Relaxed structures: CuZnO2

In CuZnO2, every O atom was replaced by S or Te. Each began in the structure of CuZnO2, and the atoms and the lattice relaxed within its symmetry.

CuZnO2 (P3m1), relaxed in SOGGA (VASP):
{"group": "P3m1", "cell": {"a": 3.177, "c": 5.243}, "sites": [["Cu", "1a", 0, 0, 0.5032], ["O", "1a", 0, 0, 0.1208], ["O", "1b", "1/3", "2/3", 0.6176], ["Zn", "1b", "1/3", "2/3", 0.9978]]}

CuZnS2 (P3m1), relaxed in r2SCAN (VASP):
{"group": "P3m1", "cell": {"a": 3.7, "c": 6.216}, "sites": [["Cu", "1a", 0, 0, 0.4988], ["S", "1a", 0, 0, 0.13], ["S", "1b", "1/3", "2/3", 0.6181], ["Zn", "1b", "1/3", "2/3", 0.9925]]}

CuZnTe2 (P3m1), relaxed in PBEsol (VASP):
{"group": "P3m1", "cell": {"a": 4.133, "c": 7.021}, "sites": [["Cu", "1a", 0, 0, 0.4966], ["Te", "1a", 0, 0, 0.1358], ["Te", "1b", "1/3", "2/3", 0.6183], ["Zn", "1b", "1/3", "2/3", 0.9886]]}

CuZnTe2 (P3m1), relaxed in SOGGA (VASP):
{"group": "P3m1", "cell": {"a": 4.11, "c": 7.002}, "sites": [["Cu", "1a", 0, 0, 0.4963], ["Te", "1a", 0, 0, 0.1366], ["Te", "1b", "1/3", "2/3", 0.6185], ["Zn", "1b", "1/3", "2/3", 0.988]]}
